Crystal record: RbTlCl2 (R-3m)

This crystal was built from RbKCl2 (R-3m; itself made from KCl by substitution) by replacing K by Tl.

How was it computed?
We optimised the atoms and lattice with plane-wave PBEsol in ABINIT, keeping the symmetry. We then ran G0W0@PBE (VASP) and the hybrid HSE06@PBE (GPAW) on the result. For comparison we relaxed it with the machine-learned potential PET-MAD-S 1.6.

Computing times, on virtual CPUs of a shared server
Method | k-points | One run
PBEsol (ABINIT) | 7×7×7 | 2.4 min on 8 CPUs
HSE06@PBE (GPAW) | 4×4×4 | not given
G0W0@PBE (VASP) | 3×3×3 | not given
PET-MAD-S 1.6 | n/a | under 1 s on 1 CPU
One run is the wall time to compute the 4-atom cell from scratch, at fixed geometry with those k-points, plus any analysis of its bands, orbitals and charges, which differs between methods.

The G0W0@PBE k-mesh misses a band edge, which was reached by a step of 0.15 eV along the PBEsol bands. Spin-orbit coupling is left out of the properties listed below, though the crystal holds Tl.

Where are the atoms?
{"space_group": "R-3m (No. 166, hexagonal axes)", "abc_angstrom": [4.566, 4.566, 22.278], "angles": [90, 90, 120], "sites": [["Cl", "6c", 0, 0, 0.2524], ["Tl", "3a", 0, 0, 0], ["Rb", "3b", 0, 0, 0.5]]}

Rb has 6 Cl at 3.26 Å; Tl has 6 Cl at 3.19 Å.

What does the calculation predict?
Band gap (eV): PBEsol gives 3.47, G0W0@PBE gives 5.53, HSE06@PBE gives 4.46
Formation energy (eV/atom): PBEsol gives −1.478, PET-MAD-S 1.6 gives −1.718
Volume per atom (Å³): PBEsol gives 33.52, PET-MAD-S 1.6 gives 34.67
Bulk modulus (GPa): PET-MAD-S 1.6 gives 18
Shear modulus (GPa): PET-MAD-S 1.6 gives 8
Debye temperature from elasticity (K): PET-MAD-S 1.6 gives 137
Highest TO phonon at Γ (cm⁻¹): PET-MAD-S 1.6 gives 144

In PBEsol the gap is indirect; the valence edge is mainly Cl p and Tl s; the conduction edge is mainly Tl p and Cl s.

What is known of its stability?
At 0 K, PBEsol in the program GPAW finds no imaginary vibration at the zone centre.